Relaxed structures: HfTiSi4

A uniaxial stress strained HfTiSi4 along [001]. Positive strain is tensile. Indices refer to the conventional cell of the ordered crystal (Amm2). The atoms and the rest of the lattice relaxed, so that the only stress is the imposed one.

HfTiSi4 (Amm2), -1% uniaxial strain along [001], relaxed in PBEsol (VASP):
{"group": "Amm2", "cell": {"a": 3.604, "b": 3.594, "c": 13.74}, "sites": [["Hf", "2a", 0, 0, 0.8955], ["Si", "2a", 0, 0, 0.2441], ["Si", "2a", 0, 0, 0.5651], ["Si", "2b", 0.5, 0, 0.4493], ["Si", "2b", 0.5, 0, 0.7442], ["Ti", "2b", 0.5, 0, 0.1017]]}

HfTiSi4 (Amm2), +1% uniaxial strain along [001], relaxed in PBEsol (VASP):
{"group": "Amm2", "cell": {"a": 3.593, "b": 3.575, "c": 14.017}, "sites": [["Hf", "2a", 0, 0, 0.8943], ["Si", "2a", 0, 0, 0.244], ["Si", "2a", 0, 0, 0.5642], ["Si", "2b", 0.5, 0, 0.4507], ["Si", "2b", 0.5, 0, 0.7442], ["Ti", "2b", 0.5, 0, 0.1026]]}

HfTiSi4 (Amm2), +2% uniaxial strain along [001], relaxed in PBEsol (VASP):
{"group": "Amm2", "cell": {"a": 3.588, "b": 3.566, "c": 14.156}, "sites": [["Hf", "2a", 0, 0, 0.8937], ["Si", "2a", 0, 0, 0.2439], ["Si", "2a", 0, 0, 0.5638], ["Si", "2b", 0.5, 0, 0.4513], ["Si", "2b", 0.5, 0, 0.7441], ["Ti", "2b", 0.5, 0, 0.1031]]}

HfTiSi4 (Amm2), +2% uniaxial strain along [001], other dimensions held, relaxed in PBEsol (VASP):
{"group": "Amm2", "cell": {"a": 3.598, "b": 3.585, "c": 14.156}, "sites": [["Hf", "2a", 0, 0, 0.8938], ["Si", "2a", 0, 0, 0.2441], ["Si", "2a", 0, 0, 0.5637], ["Si", "2b", 0.5, 0, 0.4511], ["Si", "2b", 0.5, 0, 0.7441], ["Ti", "2b", 0.5, 0, 0.1031]]}
